Crystal record: K2HgBr3Cl (Cm)

This crystal was built from K2HgCl4 (C2/m) by replacing 75% of the Cl by Br in an ordered pattern.

The geometry is from r2SCAN (our DFT code, 500 eV cutoff) under symmetry constraints. Single-point runs followed with the hybrid HSE06 (our DFT code). Values from PBEsol (our DFT code) follow a separate relaxation.

Computing times, on virtual CPUs of a shared AMD EPYC server
Method | k-points | One run
r2SCAN (our DFT code) | 7×7×7 | 3.7 min on 1 CPU
PBEsol (our DFT code) | 7×7×7 | 2.1 min on 1 CPU
HSE06 (our DFT code) | 4×4×4 | 93 s on 2 CPUs
DD-r2SCANH (our DFT code) | 4×4×4 | 2.7 min on 2 CPUs
One run is the wall time to compute the 7-atom cell from scratch, at fixed geometry with those k-points, plus any analysis of its bands, orbitals and charges, which differs between methods. One run of DD-r2SCANH (our DFT code) leaves out the run for its permittivity.

Spin-orbit coupling is left out of the properties listed below, though the crystal holds Hg. The formation energy's elemental references include the Br2 molecule.

The crystal is monoclinic (Cm). Its primitive cell in POSCAR format:
K2HgBr3Cl
1.0
0 -4.3562 0
-7.4668 2.1781 -0.0177
-3.2449 2.1781 -7.1024
Br Cl K Hg
3 1 2 1
Direct
0.9713 0.2714 0.6711
0.6626 0.2085 0.1166
0.3369 0.7808 0.893
0.0254 0.7235 0.3272
0.6516 0.62 0.6833
0.3505 0.4002 0.3007
0.0018 0.9955 0.008

At 0 K, r2SCAN finds a vibration that is very soft or unstable, though PBEsol finds no imaginary vibration at the zone centre.

Band gap (eV): r2SCAN gives 2.41, HSE06 gives 3.07, PBEsol gives 1.88
Formation energy (eV/atom): r2SCAN gives −1.501, PBEsol gives −1.335
Volume per atom (Å³): r2SCAN gives 32.97, PBEsol gives 31.94
Bulk modulus (GPa): PBEsol gives 18
Harmonic-mean electron mass (m_e): r2SCAN gives 0.408, PBEsol gives 0.350
Mean electronic permittivity: r2SCAN gives 3.19, PBEsol gives 3.58

In r2SCAN the gap is indirect; the valence edge is mainly Br p. The hybrid DD-r2SCANH in our DFT code disagrees on the band gap, giving 4.49 eV. Local-orbital LDA in the program CP2K disagrees on the volume per atom, giving 29.52 Å³.